AgAu2Cu5 (Cmmm)

AgAu2Cu5 was derived from Au3Cu5 (Cmmm) by replacing 33.3% of the Au by Ag in an ordered pattern.

We optimised the atoms and lattice with plane-wave r2SCAN in our DFT code, keeping the symmetry. For comparison we relaxed it with the hybrid HSE06 (our DFT code), PBEsol (our DFT code) and the machine-learned potential PET-MAD-S 1.6.

Computing times, on virtual CPUs of a shared AMD EPYC server
Method | k-points | One run
r2SCAN (our DFT code) | 7×7×10 | 74 s on 1 CPU
PBEsol (our DFT code) | 7×7×10 | 53 s on 1 CPU
SCAN (VASP) | 7×7×10 | not given
MS1 (VASP) | 7×7×10 | not given
HISS (our DFT code) | 6×6×8 | 48 s on 6 CPUs
HSE06 (our DFT code) | 6×6×8 | 49 s on 6 CPUs
PET-MAD-S 1.6 | n/a | under 1 s on 1 CPU
One run is the wall time to compute the 8-atom cell from scratch, at fixed geometry with those k-points, plus any analysis of its bands, orbitals and charges, which differs between methods.

HSE06 tends to make a metal's bands too wide and its moments too large, so a GGA is often nearer to measurement. The density of states is a broadened average over interpolated bands, and can be 20% or more from the value at the Fermi level itself.

data_AgAu2Cu5
_symmetry_space_group_name_H-M 'Cmmm'
_symmetry_Int_Tables_number 65
_cell_length_a 7.463
_cell_length_b 7.733
_cell_length_c 3.814
_cell_angle_alpha 90
_cell_angle_beta 90
_cell_angle_gamma 90
loop_
_atom_site_label
_atom_site_fract_x
_atom_site_fract_y
_atom_site_fract_z
Cu1 0 0 0
Cu2 0.25 0.25 0
Cu3 0.2482 0 0.5
Ag1 0 0.5 0
Au1 0 0.2384 0.5

Property | r2SCAN | HSE06 | PBEsol | PET-MAD-S 1.6
Formation energy (eV/atom) | −0.005 | −0.039 | −0.010 | 0.001
Volume per atom (Å³) | 13.76 | 14.15 | 13.48 | 13.84
Bulk modulus (GPa) | n/a | n/a | 163 | 131
Density of states within 0.4 eV of E_F (states/eV per atom) | 0.27 | 0.22 | 0.28 | n/a
Shear modulus (GPa) | n/a | n/a | 48 | 44
Debye temperature from elasticity (K) | n/a | n/a | 275 | 265

It has no band gap in r2SCAN. It has none in HISS or HSE06 either. The force field EAM disagrees on the shear modulus, giving 23 GPa.

At 0 K, r2SCAN finds no imaginary vibration at the zone centre. Its r2SCAN energy of mixing from Au3Cu5 and Ag3Cu5 in the Cmmm structure is −19 meV/atom.